Relaxed structures: Pd2Ni3

Films of Pd2Ni3 with (10-11) faces were cut to different thicknesses. Each has the bulk's composition, and bare surfaces. The in-plane lattice was held at the bulk's, and all atoms relaxed.

Pd2Ni3 (R-3m), spin-polarized, relaxed in r2SCAN:
{"group": "R-3m", "cell": {"a": 2.63, "c": 31.35}, "sites": [["Ni", "3a", 0, 0, 0], ["Ni", "6c", 0, 0, 0.3942], ["Pd", "6c", 0, 0, 0.2048]]}

Pd2Ni3 (R-3m), spin-polarized, relaxed in PBEsol:
{"group": "R-3m", "cell": {"a": 2.613, "c": 31.157}, "sites": [["Ni", "3a", 0, 0, 0], ["Ni", "6c", 0, 0, 0.3943], ["Pd", "6c", 0, 0, 0.2045]]}

The (10-11) surface of Pd2Ni3 (R-3m), 4.5 Å film, spin-polarized, relaxed in r2SCAN:
10
Lattice="2.6302 0 0 -1.3151 10.4773 0 0 0 17.0366" pbc="T T F"
Ni 1.315 8.506 6.808
Pd 0 3.887 6.933
Ni 0 10.343 7.513
Pd 1.315 6.162 7.66
Ni 0 1.799 8.276
Ni 0 8.183 8.761
Pd 1.315 3.82 9.377
Ni 1.315 10.116 9.523
Pd 0 6.095 10.103
Ni 1.315 1.477 10.229

The (10-11) surface of Pd2Ni3 (R-3m), 4.5 Å film, spin-polarized, relaxed in PBEsol:
10
Lattice="2.613 0 0 -1.3065 10.4129 0 0 0 17.0366" pbc="T T F"
Pd 0 3.92 6.941
Ni 1.306 8.475 6.895
Ni 0 10.316 7.539
Pd 1.306 6.147 7.689
Ni 0 1.806 8.196
Ni 0 8.115 8.841
Pd 1.306 3.775 9.348
Ni 1.306 10.018 9.497
Ni 1.306 1.446 10.142
Pd 0 6.001 10.096

The (10-11) surface of Pd2Ni3 (R-3m), 6.8 Å film, spin-polarized, relaxed in r2SCAN:
15
Lattice="2.6302 0 0 -1.3151 10.4773 0 0 0 19.2936" pbc="T T F"
Pd 0 3.857 6.847
Ni 1.315 8.542 6.855
Pd 1.315 6.178 7.619
Ni 0 10.382 7.612
Ni 0 1.776 8.344
Ni 0 8.221 8.815
Pd 1.315 3.793 9.217
Ni 1.315 10.147 9.647
Pd 0 6.025 10.076
Ni 1.315 1.597 10.478
Ni 1.315 8.042 10.95
Pd 0 3.64 11.674
Ni 0 9.913 11.682
Ni 0 1.276 12.439
Pd 1.315 5.96 12.447

The (10-11) surface of Pd2Ni3 (R-3m), 6.8 Å film, spin-polarized, relaxed in PBEsol:
15
Lattice="2.613 0 0 -1.3065 10.4129 0 0 0 19.2936" pbc="T T F"
Pd 0 3.868 6.878
Ni 1.306 8.504 6.903
Pd 1.306 6.152 7.648
Ni 0 10.321 7.644
Ni 0 1.775 8.331
Ni 0 8.163 8.851
Pd 1.306 3.784 9.218
Ni 1.306 10.085 9.647
Pd 0 5.973 10.076
Ni 1.306 1.594 10.442
Ni 1.306 7.983 10.962
Pd 0 3.605 11.646
Ni 0 9.849 11.649
Ni 0 1.253 12.39
Pd 1.306 5.889 12.415

The (10-11) surface of Pd2Ni3 (R-3m), 9.0 Å film, spin-polarized, relaxed in r2SCAN:
20
Lattice="2.6302 0 0 -1.3151 10.4773 0 0 0 21.5505" pbc="T T F"
Pd 0 3.819 6.808
Ni 1.315 8.551 6.874
Pd 1.315 6.176 7.592
Ni 0 10.364 7.665
Ni 0 1.748 8.371
Ni 0 8.259 8.842
Pd 1.315 3.796 9.146
Ni 1.315 10.179 9.76
Pd 0 6.047 10.034
Ni 1.315 1.606 10.552
Ni 1.315 8.046 10.999
Pd 0 3.606 11.516
Ni 0 9.951 11.79
Pd 1.315 5.856 12.404
Ni 0 1.394 12.708
Ni 0 7.905 13.18
Ni 1.315 9.766 13.886
Pd 1.315 3.477 13.958
Ni 1.315 1.102 14.677
Pd 0 5.833 14.743

The (10-11) surface of Pd2Ni3 (R-3m), 9.0 Å film, spin-polarized, relaxed in PBEsol:
20
Lattice="2.613 0 0 -1.3065 10.4129 0 0 0 21.5505" pbc="T T F"
Pd 0 3.851 6.849
Ni 1.306 8.511 6.927
Pd 1.306 6.156 7.634
Ni 0 10.306 7.709
Ni 0 1.755 8.384
Ni 0 8.191 8.889
Pd 1.306 3.787 9.162
Ni 1.306 10.101 9.745
Pd 0 6 10.052
Ni 1.306 1.572 10.53
Ni 1.306 8.021 11.021
Pd 0 3.594 11.499
Ni 0 9.905 11.806
Pd 1.306 5.806 12.389
Ni 0 1.402 12.661
Ni 0 7.839 13.166
Ni 1.306 9.7 13.841
Pd 1.306 3.437 13.916
Ni 1.306 1.083 14.623
Pd 0 5.742 14.701
